Relaxed structures: Fe2PtAl3

In Fe2PtAl3, a fraction x of the Fe atoms was replaced by Mn. Every composition used one cell of 12 atoms with 4 of these sites, and the atoms and the lattice relaxed.

Fe2PtAl3 (P4/mmm), spin-polarized, relaxed in PBEsol:
{"group": "P4/mmm", "cell": {"a": 2.909, "c": 8.714}, "sites": [["Al", "1d", 0.5, 0.5, 0.5], ["Al", "2h", 0.5, 0.5, 0.1905], ["Fe", "2g", 0, 0, 0.3391], ["Pt", "1a", 0, 0, 0]]}

MnFe3Pt2Al6 (I4mm), spin-polarized, relaxed in r2SCAN (doubtful):
{"group": "I4mm", "cell": {"a": 4.084, "c": 19.023}, "sites": [["Al", "4b", 0, 0.5, 0.0839], ["Al", "4b", 0, 0.5, 0.2617], ["Al", "4b", 0, 0.5, 0.4049], ["Fe", "2a", 0, 0, 0.3328], ["Fe", "2a", 0, 0, 0.6687], ["Fe", "2a", 0, 0, 0.8341], ["Mn", "2a", 0, 0, 0.1729], ["Pt", "2a", 0, 0, 0.4934], ["Pt", "2a", 0, 0, 0.997]]}

MnFePtAl3 (I4/mmm), spin-polarized, relaxed in r2SCAN (doubtful):
{"group": "I4/mmm", "cell": {"a": 4.303, "c": 17.566}, "sites": [["Al", "4d", 0, 0.5, 0.25], ["Al", "8g", 0, 0.5, 0.0877], ["Fe", "4e", 0, 0, 0.3312], ["Mn", "4e", 0, 0, 0.172], ["Pt", "2a", 0, 0, 0], ["Pt", "2b", 0, 0, 0.5]]}

Mn2PtAl3 (P4/mmm), spin-polarized, relaxed in PBEsol:
{"group": "P4/mmm", "cell": {"a": 2.985, "c": 8.654}, "sites": [["Al", "1d", 0.5, 0.5, 0.5], ["Al", "2h", 0.5, 0.5, 0.1832], ["Mn", "2g", 0, 0, 0.3426], ["Pt", "1a", 0, 0, 0]]}
